Trigonal Ba2CaSrNb2O9 from first principles

This crystal was built from Ba3SrNb2O9 (P-3m1) by replacing 33.3% of the Ba by Ca in an ordered pattern.

The DFT code relaxed the cell in r2SCAN, with the DFT code's soft PAW datasets, plane waves to 500 eV, Gaussian smearing of 0.02 eV. A copy was also relaxed with the hybrid HSE06 and PBEsol.

Computing times, on virtual CPUs of a shared AMD EPYC server
Method | k-points | One run
r2SCAN | 5×5×4 | 36 s on 1 CPU
PBEsol | 5×5×4 | 30 s on 1 CPU
r2SCAN+D3(BJ) | 5×5×4 | 29 s on 1 CPU
DD-RSH-CAM | 3×3×2 | 60 s on 1 CPU
HSE06 | 3×3×2 | 54 s on 1 CPU
One run is the wall time to compute the 15-atom cell from scratch, at fixed geometry with those k-points, plus any analysis of its bands, orbitals and charges, which differs between methods. One run of DD-RSH-CAM leaves out the run for its permittivity. Semilocal runs correct the energies, forces and stresses of HSE06 for a coarse k-mesh, and a single run's time leaves them out.

A machine-learned potential finds that this structure, once disturbed, distorts and gains at least 56 meV per atom. The HSE06 k-mesh is coarse, which can put its gap about 0.05 eV off.

{"space_group": "P-3m1 (No. 164)", "abc_angstrom": [5.853, 5.853, 7.73], "angles": [90, 90, 120], "sites": [["O", "3e", 0, 0.5, 0], ["O", "6i", 0.3445, 0.1723, 0.2884], ["Sr", "1b", 0, 0, 0.5], ["Nb", "2d", 0.6667, 0.3333, 0.1646], ["Ca", "1a", 0, 0, 0], ["Ba", "2d", 0.3333, 0.6667, 0.2884]]}

Sr has 6 O at 2.39 Å; Nb has 6 O at 1.89 to 2.12 Å.

Property | Method and value
Band gap (eV) | r2SCAN gives 3.44, HSE06 gives 4.50, PBEsol gives 3.01
Formation energy (eV/atom) | r2SCAN gives −3.110, HSE06 gives −2.929, PBEsol gives −2.922
Volume per atom (Å³) | r2SCAN gives 15.29, HSE06 gives 15.24, PBEsol gives 15.10
Harmonic-mean electron mass (m_e) | r2SCAN gives 0.922, HSE06 gives 0.869, PBEsol gives 0.897
Long-wavelength refractive index | r2SCAN gives 2.04, PBEsol gives 2.13

In r2SCAN the gap is nearly direct; the valence edge is mainly O p; the conduction edge is mainly Nb d. The hybrid DD-RSH-CAM in a DFT program disagrees on the band gap, giving 5.75 eV.

At 0 K, r2SCAN finds it unstable, with imaginary vibration at the zone centre (down to 149i cm⁻¹).